Relaxed structures: Al2NP

Films of Al2NP with (11-20) faces were cut to different thicknesses. Each has the bulk's composition, and bare surfaces. Indices refer to the conventional cell of the ordered crystal (P3m1). The in-plane lattice was held at the bulk's, and all atoms relaxed.

Al2NP (P3m1), relaxed in r2SCAN+rVV10:
{"group": "P3m1", "cell": {"a": 3.459, "c": 5.756}, "sites": [["Al", "1a", 0, 0, 0.9537], ["Al", "1c", "2/3", "1/3", 0.5401], ["N", "1a", 0, 0, 0.6249], ["P", "1c", "2/3", "1/3", 0.1312]]}

The (11-20) surface of Al2NP (P3m1), 5.2 Å film, relaxed in r2SCAN:
12
Lattice="5.7613 0 0 0 6.0036 0 0 0 16.4871" pbc="T T F"
P 5.024 5.167 6.091
Al 0.265 3.198 6.635
N 2.053 3.098 6.795
Al 2.867 4.722 6.869
P 4.95 1.923 8.244
Al 2.541 1.966 8.244
Al 0.193 5.836 8.244
N 2.143 5.936 8.244
Al 2.867 4.722 9.618
N 2.053 3.098 9.692
Al 0.265 3.198 9.852
P 5.024 5.167 10.396

The (11-20) surface of Al2NP (P3m1), 5.2 Å film, relaxed in r2SCAN+rVV10:
12
Lattice="5.7558 0 0 0 5.992 0 0 0 16.4871" pbc="T T F"
P 5.021 5.162 6.09
Al 0.264 3.189 6.631
N 2.052 3.091 6.795
Al 2.864 4.714 6.868
P 4.943 1.92 8.244
Al 2.538 1.959 8.244
Al 0.193 5.823 8.244
N 2.142 5.924 8.244
Al 2.864 4.714 9.619
N 2.052 3.091 9.692
Al 0.264 3.189 9.856
P 5.021 5.162 10.397

The (11-20) surface of Al2NP (P3m1), 7.0 Å film, relaxed in r2SCAN:
16
Lattice="5.7613 0 0 0 6.0036 0 0 0 18.2306" pbc="T T F"
P 5.013 5.119 5.957
Al 0.268 3.251 6.75
N 2.044 3.174 7.028
Al 2.966 4.742 7.026
Al 0.222 5.888 7.997
N 2.129 5.977 8.204
Al 2.552 1.939 8.302
P 4.972 1.928 8.297
Al 2.552 4.941 9.928
P 4.972 4.93 9.933
N 2.129 2.976 10.027
Al 0.222 2.886 10.233
N 2.044 0.172 11.203
Al 2.966 1.741 11.205
Al 0.268 0.25 11.481
P 5.013 2.117 12.273

The (11-20) surface of Al2NP (P3m1), 7.0 Å film, relaxed in r2SCAN+rVV10:
16
Lattice="5.7558 0 0 0 5.992 0 0 0 18.2306" pbc="T T F"
P 5.01 5.115 5.956
Al 0.266 3.243 6.745
N 2.041 3.166 7.028
Al 2.964 4.734 7.025
Al 0.222 5.875 7.998
N 2.127 5.965 8.207
Al 2.549 1.934 8.304
P 4.965 1.925 8.299
Al 2.549 4.93 9.927
P 4.965 4.921 9.932
N 2.127 2.969 10.024
Al 0.222 2.879 10.233
N 2.041 0.17 11.203
Al 2.964 1.738 11.205
Al 0.266 0.247 11.485
P 5.01 2.119 12.275

The (11-20) surface of Al2NP (P3m1), 8.7 Å film, relaxed in r2SCAN:
20
Lattice="5.7613 0 0 0 6.0036 0 0 0 19.9742" pbc="T T F"
P 5.027 5.166 5.988
Al 0.312 3.277 6.672
N 2.068 3.202 7.049
Al 3.002 4.758 7.107
Al 0.229 5.891 8.049
P 4.957 1.925 8.118
N 2.136 5.98 8.342
Al 2.578 1.968 8.355
Al 0.185 2.884 9.987
N 2.09 2.915 9.987
Al 2.531 4.94 9.987
P 4.988 4.973 9.987
Al 2.578 1.968 11.619
N 2.136 5.98 11.632
P 4.957 1.925 11.856
Al 0.229 5.891 11.925
N 2.068 3.202 12.926
Al 3.002 4.758 12.868
Al 0.312 3.277 13.302
P 5.027 5.166 13.987

The (11-20) surface of Al2NP (P3m1), 8.7 Å film, relaxed in r2SCAN+rVV10:
20
Lattice="5.7558 0 0 0 5.992 0 0 0 19.9742" pbc="T T F"
P 5.024 5.161 5.987
Al 0.311 3.269 6.669
N 2.066 3.195 7.051
Al 3.002 4.75 7.108
P 4.95 1.922 8.12
Al 0.229 5.878 8.051
N 2.134 5.968 8.345
Al 2.575 1.962 8.357
Al 0.184 2.878 9.987
N 2.088 2.91 9.987
Al 2.528 4.928 9.987
P 4.981 4.965 9.987
Al 2.575 1.962 11.617
N 2.134 5.968 11.629
P 4.95 1.922 11.854
Al 0.229 5.878 11.923
N 2.066 3.195 12.924
Al 3.002 4.75 12.867
Al 0.311 3.269 13.305
P 5.024 5.161 13.987

The (11-20) surface of Al2NP (P3m1), 10.5 Å film, relaxed in r2SCAN:
24
Lattice="5.7613 0 0 0 6.0036 0 0 0 21.7177" pbc="T T F"
P 5.051 5.156 5.945
Al 0.34 3.305 6.726
N 2.085 3.248 7.173
Al 3.066 4.786 7.176
Al 0.27 5.913 7.981
P 4.969 1.923 8.139
N 2.15 0.011 8.368
Al 2.59 1.977 8.439
P 4.951 4.949 9.83
Al 0.162 2.892 10.016
Al 2.543 4.938 10.03
N 2.069 2.928 10.118
N 2.069 5.929 11.6
Al 2.543 1.936 11.687
Al 0.162 5.894 11.701
P 4.951 1.948 11.888
Al 2.59 4.978 13.278
N 2.15 3.013 13.35
P 4.969 4.925 13.579
Al 0.27 2.911 13.737
N 2.085 0.246 14.545
Al 3.066 1.784 14.541
Al 0.34 0.303 14.992
P 5.051 2.154 15.772

The (11-20) surface of Al2NP (P3m1), 10.5 Å film, relaxed in r2SCAN+rVV10:
24
Lattice="5.7558 0 0 0 5.992 0 0 0 21.7177" pbc="T T F"
P 5.048 5.151 5.945
Al 0.34 3.296 6.724
N 2.083 3.241 7.176
Al 3.066 4.778 7.179
Al 0.271 5.9 7.982
P 4.963 1.919 8.142
N 2.149 0.011 8.372
Al 2.587 1.971 8.444
P 4.944 4.941 9.829
Al 0.162 2.887 10.018
Al 2.539 4.927 10.031
N 2.067 2.923 10.119
N 2.067 5.919 11.599
Al 2.539 1.931 11.687
Al 0.162 5.883 11.7
P 4.944 1.945 11.888
N 2.149 3.007 13.345
Al 2.587 4.967 13.274
P 4.963 4.915 13.575
Al 0.271 2.904 13.735
N 2.083 0.245 14.541
Al 3.066 1.782 14.538
Al 0.34 0.3 14.993
P 5.048 2.155 15.773
